Relaxed structures: CrReS6

Hydrostatic pressure was applied to CrReS6. The atoms and the lattice relaxed at each pressure.

CrReS6 (P4/m), at 5 GPa, relaxed in PBEsol:
{"group": "P4/m", "cell": {"a": 5.746, "c": 4.414}, "sites": [["Cr", "1d", 0.5, 0.5, 0.5], ["Re", "1b", 0, 0, 0.5], ["S", "1a", 0, 0, 0], ["S", "1c", 0.5, 0.5, 0], ["S", "4k", 0.133, 0.6204, 0.5]]}

CrReS6 (P4/m), at 10 GPa, relaxed in PBEsol:
{"group": "P4/m", "cell": {"a": 5.684, "c": 4.367}, "sites": [["Cr", "1d", 0.5, 0.5, 0.5], ["Re", "1b", 0, 0, 0.5], ["S", "1a", 0, 0, 0], ["S", "1c", 0.5, 0.5, 0], ["S", "4k", 0.1333, 0.6197, 0.5]]}

CrReS6 (P4/m), at 20 GPa, relaxed in PBEsol:
{"group": "P4/m", "cell": {"a": 5.582, "c": 4.289}, "sites": [["Cr", "1d", 0.5, 0.5, 0.5], ["Re", "1b", 0, 0, 0.5], ["S", "1a", 0, 0, 0], ["S", "1c", 0.5, 0.5, 0], ["S", "4k", 0.1338, 0.6187, 0.5]]}
